Relaxed structures: BaPtZn2Ge

In BaPtZn2Ge, every Ge atom was replaced by Si, Ga or Sn. Each began in the structure of BaPtZn2Ge, and the atoms and the lattice relaxed within its symmetry.

BaPtZn2Ge (I4mm), relaxed in PBEsol (our DFT code):
{"group": "I4mm", "cell": {"a": 4.435, "c": 10.452}, "sites": [["Ba", "2a", 0, 0, 0.9999], ["Ge", "2a", 0, 0, 0.381], ["Pt", "2a", 0, 0, 0.6207], ["Zn", "4b", 0, 0.5, 0.2496]]}

BaPtZn2Ge (I4mm), relaxed in BLYP (VASP):
{"group": "I4mm", "cell": {"a": 4.667, "c": 10.807}, "sites": [["Ba", "2a", 0, 0, 0.9982], ["Ge", "2a", 0, 0, 0.3839], ["Pt", "2a", 0, 0, 0.6234], ["Zn", "4b", 0, 0.5, 0.2476]]}

BaPtZn2Ge (I4mm), relaxed in MS0 (VASP):
{"group": "I4mm", "cell": {"a": 4.511, "c": 10.315}, "sites": [["Ba", "2a", 0, 0, 0.9996], ["Ge", "2a", 0, 0, 0.3832], ["Pt", "2a", 0, 0, 0.6232], ["Zn", "4b", 0, 0.5, 0.2474]]}

BaPtZn2Ge (I4mm), relaxed in r2SCAN+SOC (our DFT code):
{"group": "I4mm", "cell": {"a": 4.481, "c": 10.525}, "sites": [["Ba", "2a", 0, 0, 0.9998], ["Ge", "2a", 0, 0, 0.3812], ["Pt", "2a", 0, 0, 0.6215], ["Zn", "4b", 0, 0.5, 0.2492]]}

BaPtZn2Ge (I4mm), relaxed in HSE06 (our DFT code):
{"group": "I4mm", "cell": {"a": 4.498, "c": 10.611}, "sites": [["Ba", "2a", 0, 0, 0.999], ["Ge", "2a", 0, 0, 0.3824], ["Pt", "2a", 0, 0, 0.6199], ["Zn", "4b", 0, 0.5, 0.2498]]}

BaPtZn2Ge (I4mm), relaxed in HSEsol (our DFT code):
{"group": "I4mm", "cell": {"a": 4.439, "c": 10.495}, "sites": [["Ba", "2a", 0, 0, 0.9994], ["Ge", "2a", 0, 0, 0.3815], ["Pt", "2a", 0, 0, 0.6199], ["Zn", "4b", 0, 0.5, 0.25]]}

BaPtZn2Ge (I4mm), relaxed in optB88-vdW (SIESTA):
{"group": "I4mm", "cell": {"a": 4.493, "c": 10.771}, "sites": [["Ba", "2a", 0, 0, 0.9986], ["Ge", "2a", 0, 0, 0.3823], ["Pt", "2a", 0, 0, 0.623], ["Zn", "4b", 0, 0.5, 0.2484]]}

BaPtZn2Si (I4mm), relaxed in PBEsol (our DFT code):
{"group": "I4mm", "cell": {"a": 4.407, "c": 10.29}, "sites": [["Ba", "2a", 0, 0, 0.0011], ["Pt", "2a", 0, 0, 0.6138], ["Si", "2a", 0, 0, 0.3811], ["Zn", "4b", 0, 0.5, 0.2524]]}

BaPtZn2Si (I4mm), relaxed in BLYP (VASP):
{"group": "I4mm", "cell": {"a": 4.622, "c": 10.638}, "sites": [["Ba", "2a", 0, 0, 0.0005], ["Pt", "2a", 0, 0, 0.613], ["Si", "2a", 0, 0, 0.3837], ["Zn", "4b", 0, 0.5, 0.2518]]}

BaPtZn2Si (I4mm), relaxed in MS0 (VASP):
{"group": "I4mm", "cell": {"a": 4.451, "c": 10.323}, "sites": [["Ba", "2a", 0, 0, 0], ["Pt", "2a", 0, 0, 0.6151], ["Si", "2a", 0, 0, 0.382], ["Zn", "4b", 0, 0.5, 0.2519]]}

BaPtZn2Si (I4mm), relaxed in r2SCAN+SOC (our DFT code):
{"group": "I4mm", "cell": {"a": 4.458, "c": 10.353}, "sites": [["Ba", "2a", 0, 0, 0.0013], ["Pt", "2a", 0, 0, 0.6138], ["Si", "2a", 0, 0, 0.3815], ["Zn", "4b", 0, 0.5, 0.2521]]}

BaPtZn2Si (I4mm), relaxed in HSE06 (our DFT code):
{"group": "I4mm", "cell": {"a": 4.471, "c": 10.453}, "sites": [["Ba", "2a", 0, 0, 0.0006], ["Pt", "2a", 0, 0, 0.6118], ["Si", "2a", 0, 0, 0.3827], ["Zn", "4b", 0, 0.5, 0.2529]]}

BaPtZn2Si (I4mm), relaxed in HSEsol (our DFT code):
{"group": "I4mm", "cell": {"a": 4.418, "c": 10.338}, "sites": [["Ba", "2a", 0, 0, 0.0007], ["Pt", "2a", 0, 0, 0.6125], ["Si", "2a", 0, 0, 0.3819], ["Zn", "4b", 0, 0.5, 0.2528]]}

BaPtZn2Si (I4mm), relaxed in optB88-vdW (SIESTA):
{"group": "I4mm", "cell": {"a": 4.479, "c": 10.534}, "sites": [["Ba", "2a", 0, 0, 0.0002], ["Pt", "2a", 0, 0, 0.6152], ["Si", "2a", 0, 0, 0.3823], ["Zn", "4b", 0, 0.5, 0.2515]]}

BaPtZn2Ga (I4mm), relaxed in PBEsol (our DFT code):
{"group": "I4mm", "cell": {"a": 4.489, "c": 10.299}, "sites": [["Ba", "2a", 0, 0, 0.004], ["Ga", "2a", 0, 0, 0.3787], ["Pt", "2a", 0, 0, 0.6216], ["Zn", "4b", 0, 0.5, 0.2483]]}

BaPtZn2Ga (I4mm), relaxed in BLYP (VASP):
{"group": "I4mm", "cell": {"a": 4.743, "c": 10.614}, "sites": [["Ba", "2a", 0, 0, 0.0023], ["Ga", "2a", 0, 0, 0.3821], ["Pt", "2a", 0, 0, 0.6241], ["Zn", "4b", 0, 0.5, 0.2461]]}

BaPtZn2Ga (I4mm), relaxed in MS0 (VASP):
{"group": "I4mm", "cell": {"a": 4.598, "c": 10.055}, "sites": [["Ba", "2a", 0, 0, 0.002], ["Ga", "2a", 0, 0, 0.3813], ["Pt", "2a", 0, 0, 0.6269], ["Zn", "4b", 0, 0.5, 0.2453]]}

BaPtZn2Ga (I4mm), relaxed in r2SCAN+SOC (our DFT code):
{"group": "I4mm", "cell": {"a": 4.575, "c": 10.215}, "sites": [["Ba", "2a", 0, 0, 0.0034], ["Ga", "2a", 0, 0, 0.3788], ["Pt", "2a", 0, 0, 0.6237], ["Zn", "4b", 0, 0.5, 0.2474]]}

BaPtZn2Ga (I4mm), relaxed in HSE06 (our DFT code):
{"group": "I4mm", "cell": {"a": 4.621, "c": 10.281}, "sites": [["Ba", "2a", 0, 0, 0.003], ["Ga", "2a", 0, 0, 0.3806], ["Pt", "2a", 0, 0, 0.6237], ["Zn", "4b", 0, 0.5, 0.2467]]}

BaPtZn2Ga (I4mm), relaxed in HSEsol (our DFT code):
{"group": "I4mm", "cell": {"a": 4.552, "c": 10.168}, "sites": [["Ba", "2a", 0, 0, 0.0036], ["Ga", "2a", 0, 0, 0.3791], ["Pt", "2a", 0, 0, 0.6229], ["Zn", "4b", 0, 0.5, 0.2476]]}

BaPtZn2Sn (I4mm), relaxed in PBEsol (our DFT code):
{"group": "I4mm", "cell": {"a": 4.632, "c": 10.524}, "sites": [["Ba", "2a", 0, 0, 0.0021], ["Pt", "2a", 0, 0, 0.6343], ["Sn", "2a", 0, 0, 0.3827], ["Zn", "4b", 0, 0.5, 0.2408]]}

BaPtZn2Sn (I4mm), relaxed in BLYP (VASP):
{"group": "I4mm", "cell": {"a": 4.861, "c": 10.905}, "sites": [["Ba", "2a", 0, 0, 0.9996], ["Pt", "2a", 0, 0, 0.6369], ["Sn", "2a", 0, 0, 0.3856], ["Zn", "4b", 0, 0.5, 0.2394]]}

BaPtZn2Sn (I4mm), relaxed in MS0 (VASP):
{"group": "I4mm", "cell": {"a": 4.675, "c": 10.506}, "sites": [["Ba", "2a", 0, 0, 0.0018], ["Pt", "2a", 0, 0, 0.6357], ["Sn", "2a", 0, 0, 0.3839], ["Zn", "4b", 0, 0.5, 0.2397]]}

BaPtZn2Sn (I4mm), relaxed in r2SCAN+SOC (our DFT code):
{"group": "I4mm", "cell": {"a": 4.671, "c": 10.638}, "sites": [["Ba", "2a", 0, 0, 0.0022], ["Pt", "2a", 0, 0, 0.6342], ["Sn", "2a", 0, 0, 0.383], ["Zn", "4b", 0, 0.5, 0.2407]]}

BaPtZn2Sn (I4mm), relaxed in HSE06 (our DFT code):
{"group": "I4mm", "cell": {"a": 4.677, "c": 10.763}, "sites": [["Ba", "2a", 0, 0, 0.0013], ["Pt", "2a", 0, 0, 0.6319], ["Sn", "2a", 0, 0, 0.3842], ["Zn", "4b", 0, 0.5, 0.2417]]}

BaPtZn2Sn (I4mm), relaxed in HSEsol (our DFT code):
{"group": "I4mm", "cell": {"a": 4.622, "c": 10.615}, "sites": [["Ba", "2a", 0, 0, 0.0017], ["Pt", "2a", 0, 0, 0.632], ["Sn", "2a", 0, 0, 0.3834], ["Zn", "4b", 0, 0.5, 0.2419]]}

BaPtZn2Si (I4mm), held on the lattice of BaPtZn2Ge, relaxed in r2SCAN (our DFT code):
{"group": "I4mm", "cell": {"a": 4.473, "c": 10.571}, "sites": [["Ba", "2a", 0, 0, 0.0015], ["Pt", "2a", 0, 0, 0.6128], ["Si", "2a", 0, 0, 0.3816], ["Zn", "4b", 0, 0.5, 0.2525]]}

BaPtZn2Si (I4mm), held on the lattice of BaPtZn2Ge, relaxed in PBEsol (our DFT code):
{"group": "I4mm", "cell": {"a": 4.435, "c": 10.453}, "sites": [["Ba", "2a", 0, 0, 0.0009], ["Pt", "2a", 0, 0, 0.6134], ["Si", "2a", 0, 0, 0.3822], ["Zn", "4b", 0, 0.5, 0.2521]]}

BaPtZn2Si (I4mm), held on the lattice of BaPtZn2Ge, relaxed in BLYP (VASP):
{"group": "I4mm", "cell": {"a": 4.668, "c": 10.803}, "sites": [["Ba", "2a", 0, 0, 0.0003], ["Pt", "2a", 0, 0, 0.6125], ["Si", "2a", 0, 0, 0.3855], ["Zn", "4b", 0, 0.5, 0.2513]]}

BaPtZn2Si (I4mm), held on the lattice of BaPtZn2Ge, relaxed in MS0 (VASP):
{"group": "I4mm", "cell": {"a": 4.511, "c": 10.322}, "sites": [["Ba", "2a", 0, 0, 0.9999], ["Pt", "2a", 0, 0, 0.6168], ["Si", "2a", 0, 0, 0.3836], ["Zn", "4b", 0, 0.5, 0.2503]]}

BaPtZn2Si (I4mm), held on the lattice of BaPtZn2Ge, relaxed in r2SCAN+SOC (our DFT code):
{"group": "I4mm", "cell": {"a": 4.482, "c": 10.524}, "sites": [["Ba", "2a", 0, 0, 0.0013], ["Pt", "2a", 0, 0, 0.6132], ["Si", "2a", 0, 0, 0.3825], ["Zn", "4b", 0, 0.5, 0.2519]]}

BaPtZn2Si (I4mm), held on the lattice of BaPtZn2Ge, relaxed in HSE06 (our DFT code):
{"group": "I4mm", "cell": {"a": 4.498, "c": 10.613}, "sites": [["Ba", "2a", 0, 0, 0.0005], ["Pt", "2a", 0, 0, 0.6113], ["Si", "2a", 0, 0, 0.3837], ["Zn", "4b", 0, 0.5, 0.2526]]}

BaPtZn2Si (I4mm), held on the lattice of BaPtZn2Ge, relaxed in HSEsol (our DFT code):
{"group": "I4mm", "cell": {"a": 4.439, "c": 10.495}, "sites": [["Ba", "2a", 0, 0, 0.0007], ["Pt", "2a", 0, 0, 0.6119], ["Si", "2a", 0, 0, 0.3828], ["Zn", "4b", 0, 0.5, 0.2527]]}
